Relaxed structures: MgZn3O4

In MgZn3O4, one O atom in 16 (site 3 of 4) was replaced by N, P or S. All runs used one cell of 32 atoms, in which the atoms and the lattice relaxed.

N substituting for O (site 3 of 4) in MgZn3O4 (Pmc21), 1 in 16, spin-polarized, relaxed in r2SCAN:
32
Lattice="-3.2659 0.0376 -5.1821 3.2659 0.0376 -5.1821 0 -11.1996 0.0813" pbc="T T T"
Mg 0 -9.311 -10.245
N 0 -7.298 -9.696
O 0 -1.785 -9.732
Mg 0 -1.795 -7.754
Zn -1.642 -10.218 -7.668
Zn 1.642 -10.218 -7.668
Zn 0 -7.48 -7.738
O 0 -3.668 -7.162
O -1.637 -0.895 -7.151
O 1.637 -0.895 -7.151
O -1.602 -6.49 -7.14
O 1.602 -6.49 -7.14
O 0 -9.316 -7.035
Zn 0 -3.695 -5.184
Zn -1.629 -0.904 -5.169
Zn 1.629 -0.904 -5.169
Mg 0 -9.298 -5.065
Zn -1.642 -6.496 -5.144
Zn 1.642 -6.496 -5.144
O -1.622 -4.605 -4.556
O 1.622 -4.605 -4.556
O -1.627 -10.226 -4.468
O 1.627 -10.226 -4.468
O 0 -7.413 -4.524
O 0 -1.822 -4.542
Zn -1.638 -4.66 -2.57
Zn 1.638 -4.66 -2.57
Mg 0 -1.851 -2.564
Zn 0 -7.423 -2.545
O 0 -3.726 -1.969
O 0 -9.3 -1.859
Zn 0 -3.745 0.012

N substituting for O (site 3 of 4) in MgZn3O4 (Pmc21), 1 in 16, spin-polarized, relaxed in PBEsol:
32
Lattice="-3.2474 0.0109 -5.189 3.2474 0.0109 -5.189 0 -11.2208 0.0236" pbc="T T T"
O 0 -1.851 -9.767
N 0 -7.417 -9.738
Zn -1.611 -10.274 -7.761
Zn 1.611 -10.274 -7.761
Zn 0 -7.486 -7.809
Zn -1.624 -4.674 -7.771
Zn 1.624 -4.674 -7.771
Mg 0 -1.844 -7.784
O 0 -3.723 -7.18
O -1.622 -0.926 -7.173
O 1.622 -0.926 -7.173
O 0 -9.338 -7.104
O -1.605 -6.536 -7.137
O 1.605 -6.536 -7.137
Zn 0 -3.724 -5.205
Zn -1.619 -0.927 -5.197
Zn 1.619 -0.927 -5.197
Mg 0 -9.333 -5.123
Zn -1.657 -6.533 -5.148
Zn 1.657 -6.533 -5.148
O -1.611 -4.642 -4.565
O 1.611 -4.642 -4.565
O 0 -1.861 -4.567
O -1.621 -10.286 -4.547
O 1.621 -10.286 -4.547
O 0 -7.434 -4.543
Zn 0 -7.461 -2.56
Mg 0 -1.859 -2.583
O 0 -9.349 -1.97
O 0 -3.742 -1.978
Mg 0 -9.392 0.019
Zn 0 -3.751 0.001

P substituting for O (site 3 of 4) in MgZn3O4 (Pmc21), 1 in 16, spin-polarized, relaxed in r2SCAN:
32
Lattice="-3.2577 -0.0144 -5.2494 3.2577 -0.0144 -5.2494 0 -11.4702 -0.0313" pbc="T T T"
P 0 -7.808 -9.893
O 0 -1.944 -9.912
Zn -1.527 -10.56 -7.964
Zn 1.527 -10.56 -7.964
Mg 0 -1.919 -7.928
Zn 0 -7.705 -7.643
O 0 -3.796 -7.29
O -1.616 -0.986 -7.281
O 1.616 -0.986 -7.281
O -1.618 -6.63 -7.215
O 1.618 -6.63 -7.215
O 0 -9.623 -7.095
Zn 0 -3.744 -5.313
Zn -1.593 -1.037 -5.294
Zn 1.593 -1.037 -5.294
Zn -1.518 -6.501 -5.241
Zn 1.518 -6.501 -5.241
Mg 0 -9.587 -5.094
O -1.626 -10.657 -4.683
O 1.626 -10.657 -4.683
O 0 -7.6 -4.585
O -1.591 -4.66 -4.619
O 1.591 -4.66 -4.619
O 0 -1.931 -4.598
Zn -1.623 -4.754 -2.632
Zn 1.623 -4.754 -2.632
Mg 0 -1.896 -2.619
Zn 0 -7.637 -2.53
O 0 -9.636 -2.244
O 0 -3.789 -2.007
Mg 0 -10.003 -0.29
Zn 0 -3.801 -0.026

P substituting for O (site 3 of 4) in MgZn3O4 (Pmc21), 1 in 16, spin-polarized, relaxed in PBEsol (doubtful):
32
Lattice="-3.2548 -0.0141 -5.2453 3.2548 -0.0141 -5.2453 0 -11.4614 -0.0305" pbc="T T T"
P 0 -7.803 -9.892
O 0 -1.945 -9.913
Zn -1.523 -10.545 -7.962
Zn 1.523 -10.545 -7.962
Mg 0 -1.914 -7.924
Zn 0 -7.691 -7.64
O 0 -3.798 -7.285
O -1.614 -0.973 -7.274
O 1.614 -0.973 -7.274
O -1.615 -6.627 -7.204
O 1.615 -6.627 -7.204
O 0 -9.603 -7.098
Zn 0 -3.747 -5.312
Zn -1.59 -1.037 -5.292
Zn 1.59 -1.037 -5.292
Zn -1.521 -6.502 -5.225
Zn 1.521 -6.502 -5.225
Mg 0 -9.572 -5.084
O -1.622 -10.653 -4.677
O 1.622 -10.653 -4.677
O 0 -7.588 -4.57
O -1.59 -4.657 -4.613
O 1.59 -4.657 -4.613
O 0 -1.934 -4.6
Zn -1.621 -4.753 -2.629
Zn 1.621 -4.753 -2.629
Mg 0 -1.892 -2.615
Zn 0 -7.628 -2.518
O 0 -9.621 -2.253
O 0 -3.792 -2.005
Mg 0 -10.008 -0.299
Zn 0 -3.803 -0.027

S substituting for O (site 3 of 4) in MgZn3O4 (Pmc21), 1 in 16, relaxed in r2SCAN:
32
Lattice="-3.282 -0.0026 -5.2461 3.282 -0.0026 -5.2461 0 -11.3568 -0.0057" pbc="T T T"
S 0 -7.649 -9.856
O 0 -1.894 -9.893
Zn -1.568 -10.432 -7.916
Zn 1.568 -10.432 -7.916
Mg 0 -1.881 -7.907
Zn 0 -7.604 -7.616
O 0 -3.755 -7.272
O -1.631 -0.966 -7.268
O 1.631 -0.966 -7.268
O -1.638 -6.564 -7.216
O 1.638 -6.564 -7.216
O 0 -9.517 -7.102
Zn 0 -3.721 -5.29
Zn -1.614 -1.009 -5.28
Zn 1.614 -1.009 -5.28
Zn -1.506 -6.471 -5.244
Zn 1.506 -6.471 -5.244
Mg 0 -9.489 -5.106
O -1.641 -10.506 -4.646
O 1.641 -10.506 -4.646
O 0 -7.546 -4.584
O -1.614 -4.624 -4.615
O 1.614 -4.624 -4.615
O 0 -1.89 -4.597
Zn 0 -7.54 -2.563
Zn -1.638 -4.703 -2.625
Zn 1.638 -4.703 -2.625
Mg 0 -1.872 -2.614
O 0 -9.52 -2.158
O 0 -3.759 -2.005
Mg 0 -9.83 -0.206
Zn 0 -3.777 -0.023

S substituting for O (site 3 of 4) in MgZn3O4 (Pmc21), 1 in 16, relaxed in PBEsol:
32
Lattice="-3.2813 -0.0013 -5.2463 3.2813 -0.0013 -5.2463 0 -11.3398 -0.0027" pbc="T T T"
S 0 -7.637 -9.858
O 0 -1.889 -9.899
Zn -1.564 -10.41 -7.916
Zn 1.564 -10.41 -7.916
Mg 0 -1.874 -7.907
Zn 0 -7.588 -7.625
O 0 -3.754 -7.27
O -1.631 -0.955 -7.264
O 1.631 -0.955 -7.264
O -1.636 -6.555 -7.212
O 1.636 -6.555 -7.212
O 0 -9.497 -7.101
Zn 0 -3.721 -5.291
Zn -1.612 -1.007 -5.28
Zn 1.612 -1.007 -5.28
Zn -1.508 -6.461 -5.241
Zn 1.508 -6.461 -5.241
Mg 0 -9.468 -5.097
O -1.64 -10.491 -4.639
O 1.64 -10.491 -4.639
O 0 -7.522 -4.573
O -1.615 -4.615 -4.611
O 1.615 -4.615 -4.611
O 0 -1.889 -4.601
Zn 0 -7.524 -2.556
Zn -1.639 -4.698 -2.624
Zn 1.639 -4.698 -2.624
Mg 0 -1.868 -2.613
O 0 -9.5 -2.168
O 0 -3.76 -2.003
Mg 0 -9.826 -0.214
Zn 0 -3.774 -0.024
